Crystal record: ZrTiTa12W2 (Fm-3)

This crystal was derived from TiTa6W (Pm-3) by replacing 50% of the Ti by Zr in an ordered pattern.

Method
r2SCAN: meta-GGA DFT (VASP), gave the structure
PBEsol: plane-wave DFT (VASP), relaxed for itself
PET-MAD-S 1.6: machine-learned potential, relaxed for itself
SCAN+rVV10: meta-GGA DFT (VASP), relaxed for itself

Computing times, on virtual CPUs of a shared Intel Xeon server
Method | k-points | One run
r2SCAN (VASP) | 6×6×6 | not given
r2SCAN (GPAW) | 6×6×6 | 32 min on 8 CPUs
PBEsol (VASP) | 6×6×6 | not given
SCAN+rVV10 (VASP) | 6×6×6 | not given
PET-MAD-S 1.6 | n/a | under 1 s on 1 CPU
PBEsol+DMFT (w2dynamics) | 6×6×6 | not given
One run is the wall time to compute the 16-atom cell from scratch, at fixed geometry with those k-points, plus any analysis of its bands, orbitals and charges, which differs between methods. DMFT's k-points and times are for primitive cells, which can have fewer atoms, and one run covers its bands and all the iterations of its loop.

SCAN+rVV10 is the meta-GGA SCAN with nonlocal correlation for dispersion forces. The density of states is a broadened average over interpolated bands, and can be 20% or more from the value at the Fermi level itself.

Structure
Cubic, Fm-3 (No. 202), with a = 10.538 Å
Zr 4a (0, 0, 0)
Ti 4b (0, 0, 1/2)
Ta 48h (0, 0.2571, 0.1263)
W 8c (1/4, 1/4, 1/4)

Stability
At 0 K, PET-MAD-S 1.6 finds no imaginary vibration at the zone centre. In r2SCAN it is unstable against its elements.

Properties
Method | Formation energy (eV/atom) | Volume per atom (Å³) | Bulk modulus (GPa) | Density of states within 0.4 eV of E_F (states/eV per atom)
r2SCAN | 0.056 | 18.29 | n/a | 0.91
PBEsol | 0.067 | 17.87 | n/a | 1.01
PET-MAD-S 1.6 | 0.057 | 18.19 | 162 | n/a
SCAN+rVV10 | 0.064 | 17.73 | n/a | 0.95

It has no band gap in r2SCAN. Dynamical mean-field theory (PBEsol+DMFT in w2dynamics; U = 3.7 eV and J = 0.57 eV on Ti d) describes the paramagnet at 600 K. Such results depend on U and J. The paramagnet is a Fermi liquid. It has a mass enhancement of 1.0 and no large unscreened d moment.